Relaxed structures: K2CdPbO4

One point defect at a time was put into K2CdPbO4: K vacancy (site 1 of 2); Pb-on-Cd antisite; Xe interstitial. The perfect cell has 32 atoms. Its lattice was held, and the atoms relaxed.

A neutral K vacancy (site 1 of 2) in K2CdPbO4 (P2/m), 32-atom cell, spin-polarized, relaxed in r2SCAN:
{"group": "C2/m", "cell": {"a": 11.781, "b": 13.702, "c": 7.27, "beta": 122.89}, "sites": [["Cd", "2c", 0, 0, 0.5], ["Cd", "2d", 0, 0.5, 0.5], ["Cd", "4h", 0, 0.2525, 0.5], ["K", "2b", 0, 0.5, 0], ["K", "4g", 0, 0.2418, 0], ["K", "8j", 0.2361, 0.1205, 0.9955], ["O", "4i", 0.2346, 0.5, 0.6852], ["O", "4i", 0.2402, 0, 0.6983], ["O", "8j", 0.0292, 0.3729, 0.31], ["O", "8j", 0.0323, 0.1263, 0.3259], ["O", "8j", 0.2398, 0.2509, 0.6961], ["Pb", "8j", 0.2497, 0.3754, 0.4985]]}

A neutral K vacancy (site 1 of 2) in K2CdPbO4 (P2/m), 32-atom cell, spin-polarized, relaxed in PBEsol:
{"group": "C2/m", "cell": {"a": 11.778, "b": 13.68, "c": 7.23, "beta": 123.03}, "sites": [["Cd", "2c", 0, 0, 0.5], ["Cd", "2d", 0, 0.5, 0.5], ["Cd", "4h", 0, 0.2523, 0.5], ["K", "2b", 0, 0.5, 0], ["K", "4g", 0, 0.2425, 0], ["K", "8j", 0.2357, 0.1206, 0.9948], ["O", "4i", 0.2351, 0.5, 0.6876], ["O", "4i", 0.2404, 0, 0.7], ["O", "8j", 0.0283, 0.3731, 0.3099], ["O", "8j", 0.0311, 0.127, 0.3244], ["O", "8j", 0.2403, 0.2508, 0.6985], ["Pb", "8j", 0.2498, 0.1247, 0.5007]]}

A neutral Pb-on-Cd antisite in K2CdPbO4 (P2/m), 32-atom cell, relaxed in r2SCAN:
{"group": "C2/m", "cell": {"a": 11.781, "b": 13.702, "c": 7.27, "beta": 122.89}, "sites": [["Cd", "2d", 0, 0.5, 0.5], ["Cd", "4h", 0, 0.2496, 0.5], ["K", "2a", 0, 0, 0], ["K", "2b", 0, 0.5, 0], ["K", "4g", 0, 0.2541, 0], ["K", "8j", 0.2479, 0.3741, 0.9967], ["O", "4i", 0.2374, 0.5, 0.6991], ["O", "4i", 0.2469, 0, 0.6973], ["O", "8j", 0.0291, 0.3749, 0.3113], ["O", "8j", 0.0364, 0.1297, 0.304], ["O", "8j", 0.2365, 0.2479, 0.6967], ["Pb", "2c", 0, 0, 0.5], ["Pb", "8j", 0.2459, 0.3737, 0.5022]]}

A neutral Pb-on-Cd antisite in K2CdPbO4 (P2/m), 32-atom cell, relaxed in PBEsol:
{"group": "C2/m", "cell": {"a": 11.778, "b": 13.68, "c": 7.23, "beta": 123.03}, "sites": [["Cd", "2d", 0, 0.5, 0.5], ["Cd", "4h", 0, 0.25, 0.5], ["K", "2a", 0, 0, 0], ["K", "2b", 0, 0.5, 0], ["K", "4g", 0, 0.2528, 0], ["K", "8j", 0.2469, 0.374, 0.9953], ["O", "4i", 0.238, 0.5, 0.7001], ["O", "4i", 0.2451, 0, 0.6992], ["O", "8j", 0.0275, 0.3749, 0.3088], ["O", "8j", 0.0342, 0.1284, 0.3045], ["O", "8j", 0.2371, 0.2481, 0.6986], ["Pb", "2c", 0, 0, 0.5], ["Pb", "8j", 0.2458, 0.3737, 0.5014]]}

A neutral Xe interstitial in K2CdPbO4 (P2/m), 32-atom cell, relaxed in r2SCAN:
33
Lattice="-3.9403 0 -6.1094 5.8903 6.8509 0.0073 5.8903 -6.8509 0.0073" pbc="T T T"
K 2.126 -3.565 -6.079
Xe -1.098 1.461 -6.071
K 1.96 3.133 -6.093
K -1.173 -1.825 -6.017
K 4.03 0.003 -5.518
O 2.843 -1.857 -4.259
O 5.964 3.244 -4.289
O 5.997 -3.545 -4.175
O 6 -0.249 -4.207
O 2.749 1.487 -4.15
O 2.823 4.955 -4.249
O 2.73 -5.334 -4.083
O 0.051 -0.314 -4.132
Cd 3.931 -3.572 -3.182
Pb 0.956 -1.965 -3.064
Pb 0.955 1.5 -3.054
Cd 3.906 3.227 -3.112
Pb 6.867 -1.902 -3.05
Pb 6.849 1.499 -3.036
Cd 3.911 6.602 -3.032
Cd 3.853 -0.271 -2.755
O 5.069 1.501 -1.982
O 1.859 3.299 -1.971
O 5.071 -5.343 -1.938
O 1.798 -0.33 -1.915
O 7.758 3.271 -1.86
O 5.01 4.858 -1.878
O 4.966 -1.99 -1.838
O 7.75 -0.247 -1.82
K 9.294 2.129 -0.331
K 9.107 -2.314 -0.184
K 5.438 -0.274 -0.075
K 5.881 6.647 0.002

A neutral Xe interstitial in K2CdPbO4 (P2/m), 32-atom cell, relaxed in PBEsol:
33
Lattice="-3.9364 0 -6.0649 5.8889 6.8399 0.0044 5.8889 -6.8399 0.0044" pbc="T T T"
K 2.122 -3.56 -6.039
K -1.161 -1.825 -5.97
Xe -1.099 1.46 -6.024
K 1.967 3.128 -6.049
K 4.026 -0.042 -5.468
O 5.962 3.235 -4.277
O 5.991 -3.539 -4.166
O 2.843 -1.856 -4.226
O 6.009 -0.237 -4.199
O 2.834 4.947 -4.229
O 2.75 -5.32 -4.066
O 0.046 -0.306 -4.116
O 2.761 1.477 -4.135
Cd 3.934 -3.563 -3.157
Cd 3.907 3.218 -3.103
Pb 0.956 -1.962 -3.042
Pb 6.868 -1.893 -3.036
Pb 0.955 1.5 -3.035
Pb 6.85 1.501 -3.021
Cd 3.913 6.597 -3.014
Cd 3.845 -0.259 -2.716
O 5.054 1.508 -1.961
O 1.864 3.287 -1.95
O 5.062 -5.329 -1.916
O 1.798 -0.322 -1.883
O 5.005 4.852 -1.865
O 4.966 -1.975 -1.823
O 7.753 -0.239 -1.804
O 7.76 3.264 -1.834
K 9.271 2.086 -0.33
K 9.112 -2.328 -0.209
K 5.435 -0.249 -0.079
K 5.887 6.641 0
